Computed properties of InSnCrCl6 (P3)

InSnCrCl6 was derived from InSnCrF6 (P3) by replacing F by Cl.

The geometry is from rVV10 (our DFT code, 420 eV cutoff) under symmetry constraints. Single-point runs followed with the hybrid HSE06 (our DFT code).

Computing times, on virtual CPUs of a shared AMD EPYC server
Method | k-points | One run
rVV10 (our DFT code) | 4×4×4 | 1.8 min on 1 CPU
r2SCAN+rVV10 (our DFT code) | 4×4×4 | 51 s on 2 CPUs
DD-RSH-CAM (our DFT code) | 2×2×3 | 2 min on 1 CPU
HSE06 (our DFT code) | 4×4×4 | 3.9 min on 4 CPUs
HSE06+BSE (VASP) | 4×4×4 | not given
PBEsol+DMFT (w2dynamics) | 6×6×6 | not given
One run is the wall time to compute the 9-atom cell from scratch, at fixed geometry with those k-points, plus any analysis of its bands, orbitals and charges, which differs between methods. One run of DD-RSH-CAM (our DFT code) leaves out the run for its permittivity. The time of a method with +BSE in its name includes its semilocal bands and screening, but not the run whose gap it borrows. DMFT's k-points and times are for primitive cells, which can have fewer atoms, and one run covers its bands and all the iterations of its loop.

Bulk InSnCrCl6 was computed with parallel spins. At its relaxed geometry under rVV10, the lower of two antiparallel starts ends within 15 meV per magnetic atom, so the true order is left open. The geometry comes from the rVV10 functional, which tends to make lattice constants too large, by up to about 3%.

The crystal is trigonal (P3). Its primitive cell in JSON:
{"lattice_angstrom": [[6.804, 0.0, 0.0], [-3.402, 5.8924, 0.0], [0.0, 0.0, 5.6868]], "species": ["Cl", "Cl", "Cl", "Cl", "Cl", "Cl", "Cr", "In", "Sn"], "fractional": [[0.0037, 0.4606, 0.2038], [0.5394, 0.5432, 0.2038], [0.4568, 0.9963, 0.2038], [0.1082, 0.7692, 0.6711], [0.2308, 0.339, 0.6711], [0.661, 0.8918, 0.6711], [0.3333, 0.6667, 0.4497], [0.0, 0.0, 0.1419], [0.6667, 0.3333, 0.5415]]}

At 0 K, rVV10 finds no imaginary vibration at the zone centre.

Band gap (eV): rVV10 gives 1.49, HSE06 gives 2.68
Formation energy (eV/atom): rVV10 gives −1.241
Spin moment per atom (μB): rVV10 gives 0.33, HSE06 gives 0.33
Volume per atom (Å³): rVV10 gives 25.33

In rVV10 the valence edge is mainly Cr d, Cl p and In s; the conduction edge is mainly Cr d. The hybrid DD-RSH-CAM in our DFT code disagrees on the band gap, giving 3.64 eV. Dynamical mean-field theory (PBEsol+DMFT in w2dynamics; U = 5.7 eV and J = 0.7 eV on Cr d; a static U of 4 eV on Cl p) describes the paramagnet at 600 K. Such results depend on U and J, and a gap is typically 0.6 eV off. The paramagnet is an insulator, whose states are 26% Cr d just below the gap and 67% just above. It has a gap of about 1.8 eV and unscreened d moments of up to 3.1 μB. Excitons were added by the Bethe-Salpeter equation (HSE06+BSE, in VASP), on r2SCAN bands moved rigidly to the gap of HSE06. In tests, such excitons' binding energies lay 10 to 90% above those of published calculations. The ions are held still. In a polar crystal their screening weakens the real binding, at times severalfold if it is well under 1 eV. In a magnet the binding energy is rough, and excitons that flip a spin are left out. In HSE06+BSE, the lowest direct exciton's binding energy is 2.03 eV. The binding energy counts from the smallest direct gap, and that exciton is dark or weak.